Relaxed structures: HfZrMo4O16

A uniaxial stress strained HfZrMo4O16 along [100]. Positive strain is tensile. Indices refer to the conventional cell of the ordered crystal (C2/m). The atoms and the rest of the lattice relaxed, so that the only stress is the imposed one.

HfZrMo4O16 (C2/m), relaxed in PBEsol (VASP):
{"group": "C2/m", "cell": {"a": 14.706, "b": 5.966, "c": 9.772, "beta": 123.21}, "sites": [["Hf", "2a", 0, 0, 0], ["Mo", "4i", 0.1474, 0.5, 0.2806], ["Mo", "4i", 0.1483, 0, 0.7842], ["O", "4i", 0.1056, 0, 0.9233], ["O", "4i", 0.1065, 0.5, 0.4216], ["O", "4i", 0.2111, 0.5, 0.0927], ["O", "4i", 0.212, 0, 0.5978], ["O", "8j", 0.0901, 0.244, 0.169], ["O", "8j", 0.091, 0.2552, 0.6717], ["Zr", "2d", 0, 0.5, 0.5]]}

HfZrMo4O16 (C2/m), +1% uniaxial strain along [100], relaxed in PBEsol (VASP):
{"group": "C2/m", "cell": {"a": 14.836, "b": 5.956, "c": 9.796, "beta": 123.13}, "sites": [["Hf", "2a", 0, 0, 0], ["Mo", "4i", 0.1464, 0.5, 0.28], ["Mo", "4i", 0.1473, 0, 0.7837], ["O", "4i", 0.1027, 0, 0.9197], ["O", "4i", 0.1039, 0.5, 0.4183], ["O", "4i", 0.2137, 0.5, 0.0928], ["O", "4i", 0.2145, 0, 0.5983], ["O", "8j", 0.0906, 0.2444, 0.1673], ["O", "8j", 0.0915, 0.2549, 0.6701], ["Zr", "2d", 0, 0.5, 0.5]]}

HfZrMo4O16 (C2/m), +2% uniaxial strain along [100], relaxed in PBEsol (VASP):
{"group": "C2/m", "cell": {"a": 14.986, "b": 5.946, "c": 9.83, "beta": 123.21}, "sites": [["Hf", "2a", 0, 0, 0], ["Mo", "4i", 0.145, 0.5, 0.28], ["Mo", "4i", 0.1459, 0, 0.7836], ["O", "4i", 0.0994, 0, 0.916], ["O", "4i", 0.1006, 0.5, 0.4149], ["O", "4i", 0.2168, 0.5, 0.0924], ["O", "4i", 0.2176, 0, 0.5981], ["O", "8j", 0.0912, 0.2449, 0.1656], ["O", "8j", 0.0921, 0.2544, 0.6684], ["Zr", "2d", 0, 0.5, 0.5]]}

HfZrMo4O16 (C2/m), +3% uniaxial strain along [100], relaxed in PBEsol (VASP):
{"group": "C2/m", "cell": {"a": 15.121, "b": 5.932, "c": 9.905, "beta": 124.28}, "sites": [["Hf", "2a", 0, 0, 0], ["Mo", "4i", 0.144, 0.5, 0.2851], ["Mo", "4i", 0.145, 0, 0.7888], ["O", "4i", 0.1, 0, 0.9209], ["O", "4i", 0.1012, 0.5, 0.4199], ["O", "4i", 0.2177, 0.5, 0.0883], ["O", "4i", 0.2186, 0, 0.5945], ["O", "8j", 0.091, 0.2458, 0.1677], ["O", "8j", 0.092, 0.2534, 0.6705], ["Zr", "2d", 0, 0.5, 0.5]]}

HfZrMo4O16 (C2/m), +3% uniaxial strain along [100], other dimensions held, relaxed in PBEsol (VASP):
{"group": "C2/m", "cell": {"a": 15.149, "b": 5.965, "c": 9.879, "beta": 124.14}, "sites": [["Hf", "2a", 0, 0, 0], ["Mo", "4i", 0.1435, 0.5, 0.2827], ["Mo", "4i", 0.1444, 0, 0.7864], ["O", "4i", 0.098, 0, 0.9171], ["O", "4i", 0.0992, 0.5, 0.416], ["O", "4i", 0.2188, 0.5, 0.0891], ["O", "4i", 0.2197, 0, 0.595], ["O", "8j", 0.0913, 0.2462, 0.1661], ["O", "8j", 0.0924, 0.2529, 0.6688], ["Zr", "2d", 0, 0.5, 0.5]]}
